Relaxed structures: Bi2Sb2S3Te3

In Bi2Sb2S3Te3, one Bi atom in 6 (next to 6 S) was replaced by Ge or Sn. All runs used one cell of 30 atoms, in which the atoms and the lattice relaxed.

Bi2Sb2S3Te3 (Cm), relaxed in PBE+D3(BJ) (VASP):
{"group": "Cm", "cell": {"a": 7.163, "b": 4.136, "c": 19.166, "beta": 97.23}, "sites": [["Bi", "2a", 0.2999, 0.5, 0.3994], ["Bi", "2a", 0.3065, 0, 0.9173], ["S", "2a", 0.003, 0, 0.0084], ["S", "2a", 0.1085, 0, 0.326], ["S", "2a", 0.497, 0, 0.4913], ["Sb", "2a", 0.1924, 0, 0.5797], ["Sb", "2a", 0.1989, 0.5, 0.097], ["Te", "2a", 0.1066, 0.5, 0.8194], ["Te", "2a", 0.3906, 0.5, 0.6726], ["Te", "2a", 0.3966, 0, 0.189]]}

Ge substituting for Bi (next to 6 S) in Bi2Sb2S3Te3 (Cm), 1 in 6, relaxed in PBE+D3(BJ) (VASP):
30
Lattice="-6.1369 -3.5431 0.0198 6.1553 -3.575 -0.0099 2 1.1547 18.9736" pbc="T T T"
S -2.061 -3.572 0.196
S 2.031 -3.574 0.186
S -0.008 -0.005 0.167
Sb -4.101 -2.368 1.94
Sb 0.003 -2.379 1.888
Sb 4.096 -2.383 1.878
Te -0.006 -4.731 3.664
Te -2.031 -1.172 3.666
Te 2.056 -1.215 3.654
S 2.03 -3.762 6.201
S -2.224 -3.479 6.211
S 0.136 0.079 6.204
Ge -4.107 -2.371 7.485
Bi -0.006 -2.386 7.54
Bi 4.086 -2.387 7.53
S -0.13 -4.694 9.339
S 2.025 -1.34 9.33
S -1.91 -1.103 9.339
Sb 2.053 -3.582 10.947
Sb 0.002 0.001 10.936
Sb -2.057 -3.549 10.957
Te 0.014 -2.376 12.707
Te 4.104 -2.375 12.697
Te -4.073 -2.351 12.836
Te -0.06 -4.797 15.538
Te -2.121 -1.225 15.523
Te 1.971 -1.229 15.528
Bi -2.094 -3.586 17.417
Bi 2.002 -3.595 17.407
Bi -0.055 -0.031 17.421

Sn substituting for Bi (next to 6 S) in Bi2Sb2S3Te3 (Cm), 1 in 6, spin-polarized, relaxed in PBE+D3(BJ) (VASP):
30
Lattice="-6.1785 -3.5672 0.0037 6.1812 -3.5717 -0.0018 2.0511 1.1842 18.9413" pbc="T T T"
S -2.068 -3.569 0.177
S 2.056 -3.578 0.175
S 0.011 0.006 0.171
Sb -4.116 -2.376 1.899
Sb 0.005 -2.378 1.873
Sb 4.124 -2.379 1.871
Te -0.008 -4.747 3.632
Te -2.042 -1.179 3.637
Te 2.066 -1.205 3.63
S 2.054 -3.659 6.173
S -2.14 -3.53 6.175
S 0.058 0.033 6.17
Bi -0.007 -2.386 7.53
Bi 4.112 -2.385 7.528
Sn -4.127 -2.383 7.584
S -0.023 -4.755 9.293
S -2.034 -1.174 9.289
S 2.051 -1.214 9.291
Sb -2.05 -3.57 10.941
Sb 2.065 -3.562 10.939
Sb -0.007 -0.004 10.94
Te -4.118 -2.377 12.736
Te 0.007 -2.384 12.712
Te 4.121 -2.373 12.71
Te -0.01 -4.772 15.508
Te -2.073 -1.197 15.512
Te 2.043 -1.195 15.507
Bi -2.071 -3.58 17.38
Bi 2.046 -3.575 17.378
Bi -0.014 -0.008 17.382
